Relaxed structures: CaCu2O3

In CaCu2O3, a fraction x of the Ca atoms was replaced by Cd. Every composition used one cell of 12 atoms with 2 of these sites, and the atoms and the lattice relaxed.

CaCdCu4O6 (Pmm2), relaxed in PBEsol (VASP):
{"group": "Pmm2", "cell": {"a": 4.017, "b": 9.975, "c": 3.575}, "sites": [["Ca", "1d", 0.5, 0.5, 0.8557], ["Cd", "1a", 0, 0, 0.154], ["Cu", "2g", 0, 0.3337, 0.3557], ["Cu", "2h", 0.5, 0.1624, 0.6369], ["O", "1b", 0, 0.5, 0.1218], ["O", "1c", 0.5, 0, 0.8995], ["O", "2g", 0, 0.1664, 0.6015], ["O", "2h", 0.5, 0.3301, 0.3903]]}

CdCu2O3 (Pmmn), relaxed in r2SCAN (VASP):
{"group": "Pmmn", "origin": 2, "cell": {"a": 3.994, "b": 9.938, "c": 3.588}, "sites": [["Cd", "2a", 0.25, 0.25, 0.8278], ["Cu", "4e", 0.25, 0.5852, 0.6527], ["O", "2b", 0.25, 0.75, 0.9146], ["O", "4e", 0.25, 0.0802, 0.3846]]}

CdCu2O3 (Pmmn), relaxed in PBEsol (VASP):
{"group": "Pmmn", "origin": 2, "cell": {"a": 3.965, "b": 9.831, "c": 3.637}, "sites": [["Cd", "2a", 0.25, 0.25, 0.8203], ["Cu", "4e", 0.25, 0.5861, 0.6545], ["O", "2b", 0.25, 0.75, 0.921], ["O", "4e", 0.25, 0.0794, 0.3853]]}
